Relaxed structures: Ge2S3H2

Biaxial strain was applied to Ge2S3H2 in the (0001) plane. Positive strain is tensile. The atoms and the rest of the lattice relaxed, so that the only stress is the imposed one.

Ge2S3H2 (R-3), relaxed in HSE06+D3 (VASP):
{"group": "R-3", "cell": {"a": 9.846, "c": 21.768}, "sites": [["Ge", "6c", 0, 0, 0.3515], ["Ge", "18f", 0.0189, 0.5652, 0.7835], ["H", "6c", 0, 0, 0.2817], ["H", "18f", 0.0067, 0.1561, 0.9077], ["S", "18f", 0.0641, 0.8197, 0.6266], ["S", "18f", 0.0643, 0.2668, 0.1995]]}

Ge2S3H2 (R-3), relaxed in rev-vdW-DF2 (VASP):
{"group": "R-3", "cell": {"a": 9.66, "c": 21.283}, "sites": [["Ge", "6c", 0, 0, 0.3483], ["Ge", "18f", 0.028, 0.5725, 0.782], ["H", "6c", 0, 0, 0.2763], ["H", "18f", 0.0171, 0.1535, 0.9112], ["S", "18f", 0.0575, 0.2535, 0.2012], ["S", "18f", 0.0608, 0.8102, 0.6292]]}

Ge2S3H2 (R-3), relaxed in r2SCAN+D3(BJ) (VASP):
{"group": "R-3", "cell": {"a": 9.64, "c": 21.201}, "sites": [["Ge", "6c", 0, 0, 0.3483], ["Ge", "18f", 0.0268, 0.5702, 0.7821], ["H", "6c", 0, 0, 0.2769], ["H", "18f", 0.0136, 0.1523, 0.9105], ["S", "18f", 0.0573, 0.2569, 0.2005], ["S", "18f", 0.0617, 0.8129, 0.629]]}

Ge2S3H2 (R-3), -1.5% biaxial strain in the (0001) plane, relaxed in HSE06+D3 (VASP):
{"group": "R-3", "cell": {"a": 9.701, "c": 22.024}, "sites": [["Ge", "6c", 0, 0, 0.3529], ["Ge", "18f", 0.0228, 0.5682, 0.7839], ["H", "6c", 0, 0, 0.2839], ["H", "18f", 0.0114, 0.1549, 0.9073], ["S", "18f", 0.062, 0.2618, 0.1993], ["S", "18f", 0.0642, 0.8167, 0.6252]]}

Ge2S3H2 (R-3), -1.5% biaxial strain in the (0001) plane, relaxed in rev-vdW-DF2 (VASP):
{"group": "R-3", "cell": {"a": 9.513, "c": 21.624}, "sites": [["Ge", "6c", 0, 0, 0.3501], ["Ge", "18f", 0.0311, 0.5768, 0.7825], ["H", "6c", 0, 0, 0.2792], ["H", "18f", 0.024, 0.1555, 0.9105], ["S", "18f", 0.0585, 0.2489, 0.2011], ["S", "18f", 0.0626, 0.8081, 0.6277]]}

Ge2S3H2 (R-3), -1.5% biaxial strain in the (0001) plane, relaxed in r2SCAN+D3(BJ) (VASP):
{"group": "R-3", "cell": {"a": 9.497, "c": 21.508}, "sites": [["Ge", "6c", 0, 0, 0.3502], ["Ge", "18f", 0.0305, 0.5747, 0.7826], ["H", "6c", 0, 0, 0.2798], ["H", "18f", 0.0205, 0.1538, 0.9099], ["S", "18f", 0.0576, 0.252, 0.2004], ["S", "18f", 0.0633, 0.8108, 0.6274]]}

Ge2S3H2 (R-3), -0.75% biaxial strain in the (0001) plane, relaxed in HSE06+D3 (VASP):
{"group": "R-3", "cell": {"a": 9.775, "c": 21.93}, "sites": [["Ge", "6c", 0, 0, 0.3524], ["Ge", "18f", 0.0208, 0.5673, 0.7838], ["H", "6c", 0, 0, 0.2832], ["H", "18f", 0.0099, 0.1565, 0.9073], ["S", "18f", 0.0643, 0.2645, 0.1995], ["S", "18f", 0.0652, 0.8189, 0.6258]]}

Ge2S3H2 (R-3), -0.75% biaxial strain in the (0001) plane, relaxed in rev-vdW-DF2 (VASP):
{"group": "R-3", "cell": {"a": 9.586, "c": 21.413}, "sites": [["Ge", "6c", 0, 0, 0.349], ["Ge", "18f", 0.0299, 0.5743, 0.7822], ["H", "6c", 0, 0, 0.2775], ["H", "18f", 0.0199, 0.1534, 0.9109], ["S", "18f", 0.0574, 0.2513, 0.2013], ["S", "18f", 0.0613, 0.8089, 0.6287]]}

Ge2S3H2 (R-3), -0.75% biaxial strain in the (0001) plane, relaxed in r2SCAN+D3(BJ) (VASP):
{"group": "R-3", "cell": {"a": 9.569, "c": 21.349}, "sites": [["Ge", "6c", 0, 0, 0.3493], ["Ge", "18f", 0.0287, 0.573, 0.7824], ["H", "6c", 0, 0, 0.2784], ["H", "18f", 0.0177, 0.1538, 0.9102], ["S", "18f", 0.0578, 0.2543, 0.2004], ["S", "18f", 0.0629, 0.8121, 0.6282]]}

Ge2S3H2 (R-3), +0.75% biaxial strain in the (0001) plane, relaxed in HSE06+D3 (VASP):
{"group": "R-3", "cell": {"a": 9.922, "c": 21.608}, "sites": [["Ge", "6c", 0, 0, 0.3505], ["Ge", "18f", 0.017, 0.5619, 0.7832], ["H", "6c", 0, 0, 0.2802], ["H", "18f", 0.0018, 0.154, 0.9081], ["S", "18f", 0.0622, 0.8201, 0.6274], ["S", "18f", 0.0635, 0.4605, 0.8663]]}

Ge2S3H2 (R-3), +0.75% biaxial strain in the (0001) plane, relaxed in rev-vdW-DF2 (VASP):
{"group": "R-3", "cell": {"a": 9.731, "c": 21.138}, "sites": [["Ge", "6c", 0, 0, 0.3474], ["Ge", "18f", 0.0261, 0.5707, 0.7817], ["H", "6c", 0, 0, 0.2749], ["H", "18f", 0.0144, 0.1537, 0.9115], ["S", "18f", 0.0579, 0.2559, 0.2013], ["S", "18f", 0.0602, 0.8115, 0.63]]}

Ge2S3H2 (R-3), +0.75% biaxial strain in the (0001) plane, relaxed in r2SCAN+D3(BJ) (VASP):
{"group": "R-3", "cell": {"a": 9.714, "c": 21.057}, "sites": [["Ge", "6c", 0, 0, 0.3475], ["Ge", "18f", 0.025, 0.5685, 0.7819], ["H", "6c", 0, 0, 0.2756], ["H", "18f", 0.0107, 0.1522, 0.9108], ["S", "18f", 0.0576, 0.2592, 0.2006], ["S", "18f", 0.061, 0.8141, 0.6297]]}

Ge2S3H2 (R-3), +1.5% biaxial strain in the (0001) plane, relaxed in HSE06+D3 (VASP):
{"group": "R-3", "cell": {"a": 9.996, "c": 21.477}, "sites": [["Ge", "6c", 0, 0, 0.3497], ["Ge", "18f", 0.0149, 0.5607, 0.7829], ["H", "6c", 0, 0, 0.279], ["H", "18f", 0.0001, 0.1557, 0.9085], ["S", "18f", 0.0614, 0.4596, 0.8663], ["S", "18f", 0.0621, 0.8216, 0.628]]}

Ge2S3H2 (R-3), +1.5% biaxial strain in the (0001) plane, relaxed in rev-vdW-DF2 (VASP):
{"group": "R-3", "cell": {"a": 9.803, "c": 20.972}, "sites": [["Ge", "6c", 0, 0, 0.3462], ["Ge", "18f", 0.0244, 0.5673, 0.7814], ["H", "6c", 0, 0, 0.2731], ["H", "18f", 0.0093, 0.1512, 0.9118], ["S", "18f", 0.0568, 0.2587, 0.2013], ["S", "18f", 0.0584, 0.8119, 0.6309]]}

Ge2S3H2 (R-3), +1.5% biaxial strain in the (0001) plane, relaxed in r2SCAN+D3(BJ) (VASP):
{"group": "R-3", "cell": {"a": 9.786, "c": 20.912}, "sites": [["Ge", "6c", 0, 0, 0.3465], ["Ge", "18f", 0.0231, 0.5662, 0.7816], ["H", "6c", 0, 0, 0.2741], ["H", "18f", 0.0074, 0.1519, 0.9112], ["S", "18f", 0.0575, 0.2617, 0.2005], ["S", "18f", 0.06, 0.8151, 0.6304]]}

Ge2S3H2 (R-3), +1.5% biaxial strain in the (0001) plane, other dimensions held, relaxed in HSE06+D3 (VASP):
{"group": "R-3", "cell": {"a": 9.996, "c": 21.74}, "sites": [["Ge", "6c", 0, 0, 0.3514], ["Ge", "18f", 0.0143, 0.5639, 0.7835], ["H", "6c", 0, 0, 0.2815], ["H", "18f", 0.0047, 0.1611, 0.9076], ["S", "18f", 0.0623, 0.4639, 0.8659], ["S", "18f", 0.0655, 0.824, 0.6267]]}

Ge2S3H2 (R-3), +1.5% biaxial strain in the (0001) plane, other dimensions held, relaxed in rev-vdW-DF2 (VASP):
{"group": "R-3", "cell": {"a": 9.803, "c": 21.293}, "sites": [["Ge", "6c", 0, 0, 0.348], ["Ge", "18f", 0.0236, 0.5703, 0.7821], ["H", "6c", 0, 0, 0.276], ["H", "18f", 0.0139, 0.1566, 0.9105], ["S", "18f", 0.0616, 0.2587, 0.2012], ["S", "18f", 0.0625, 0.8145, 0.6296]]}

Ge2S3H2 (R-3), +1.5% biaxial strain in the (0001) plane, other dimensions held, relaxed in r2SCAN+D3(BJ) (VASP):
{"group": "R-3", "cell": {"a": 9.786, "c": 21.212}, "sites": [["Ge", "6c", 0, 0, 0.3482], ["Ge", "18f", 0.0223, 0.5697, 0.7822], ["H", "6c", 0, 0, 0.2768], ["H", "18f", 0.0125, 0.1579, 0.9099], ["S", "18f", 0.0626, 0.2614, 0.2004], ["S", "18f", 0.0645, 0.8181, 0.6292]]}
